Relaxed structures: MnTe

One point defect at a time was put into MnTe: Te vacancy; Mn interstitial; Te interstitial. The perfect cell has 36 atoms. Its lattice was held, and the atoms relaxed.

A neutral Te vacancy in MnTe (P-3m1), 36-atom cell, spin-polarized, relaxed in PBEsol:
35
Lattice="-5.9802 3.4527 -6.2405 -5.9802 -3.4527 6.2405 0 6.9053 6.2405" pbc="T T T"
Mn -5.738 4.305 -3.682
Te -7.798 4.705 -1.819
Te -6.017 1.158 -1.578
Te -4.002 4.634 -1.552
Te -5.961 8.027 -1.552
Te -1.96 1.17 -1.494
Te -9.997 1.258 -1.409
Mn -6.056 3.465 -0.047
Te -8.033 2.32 1.536
Te -3.953 2.322 1.521
Te -5.987 5.75 1.563
Mn -1.134 3.236 2.558
Mn -3.921 0.038 3.1
Mn -10.082 3.386 3.069
Mn -5.964 3.413 3.113
Mn -8 6.939 3.113
Mn -7.897 0.101 3.163
Mn -3.997 6.899 3.189
Te -8.014 4.58 4.628
Te -3.999 4.568 4.663
Te -5.902 1.071 4.831
Mn -7.993 0.037 6.21
Mn -2.021 3.381 6.194
Mn -11.938 6.869 6.21
Mn -4.06 6.863 6.238
Mn -9.931 3.473 6.277
Mn -6.001 3.496 6.26
Mn -7.947 6.865 6.26
Mn -5.297 -0.757 7.026
Te -4 2.241 7.776
Te -1.959 5.773 7.762
Te -7.93 2.279 7.88
Te -9.965 5.804 7.88
Te -5.976 5.757 7.867
Mn -5.854 3.468 9.404

A neutral Mn interstitial in MnTe (P-3m1), 36-atom cell, spin-polarized, relaxed in PBEsol:
{"group": "R3m", "cell": {"a": 11.96, "c": 18.722}, "sites": [["Mn", "3a", 0, 0, 0.5013], ["Mn", "9b", 0.2141, 0.1071, 0.7745], ["Mn", "9b", 0.2163, 0.1082, 0.6036], ["Mn", "9b", 0.217, 0.434, 0.1089], ["Mn", "9b", 0.217, 0.1085, 0.9486], ["Mn", "9b", 0.2205, 0.4411, 0.7794], ["Mn", "9b", 0.2213, 0.4426, 0.9468], ["Te", "3a", 0, 0, 0.0325], ["Te", "3a", 0, 0, 0.3624], ["Te", "3a", 0, 0, 0.6891], ["Te", "9b", 0.0952, 0.5476, 0.1932], ["Te", "9b", 0.1097, 0.2193, 0.8627], ["Te", "9b", 0.1107, 0.2215, 0.1959], ["Te", "18c", 0.0003, 0.3309, 0.694]]}

A neutral Te interstitial in MnTe (P-3m1), 36-atom cell, spin-polarized, relaxed in PBEsol:
37
Lattice="-5.9802 3.4527 -6.2405 -5.9802 -3.4527 6.2405 0 6.9053 6.2405" pbc="T T T"
Mn -5.998 3.442 -6.113
Mn -5.997 3.443 -3.013
Te -3.852 4.681 -1.703
Te -5.801 1.014 -1.6
Te -1.912 1.113 -1.551
Te -8.003 4.827 -1.6
Te -5.973 8.146 -1.551
Te -10.041 1.108 -1.412
Mn -7.833 2.383 -0.888
Te -5.845 3.531 0.29
Te -3.725 2.083 1.73
Te -8.13 2.211 1.736
Te -6.039 6.09 1.73
Mn -5.98 3.453 2.997
Mn -1.875 3.636 3.023
Mn -3.769 6.917 3.023
Mn -7.849 -0.122 3.118
Mn -10.011 3.621 3.118
Mn -3.838 -0.137 3.374
Mn -8.018 7.102 3.374
Te -3.944 4.628 4.552
Te -5.923 1.17 4.658
Te -7.929 4.643 4.658
Mn -7.905 -0.019 6.191
Mn -9.949 3.522 6.191
Mn -5.882 3.509 6.189
Mn -2.018 3.621 6.24
Mn -3.853 6.8 6.24
Mn -4.023 0.118 6.3
Mn -7.889 6.815 6.3
Te -7.909 2.339 7.655
Te -5.944 -1.112 7.816
Te -3.914 2.406 7.814
Te -9.916 5.767 7.816
Te -5.854 5.766 7.814
Te -1.965 5.771 7.886
Mn -5.961 3.464 9.285
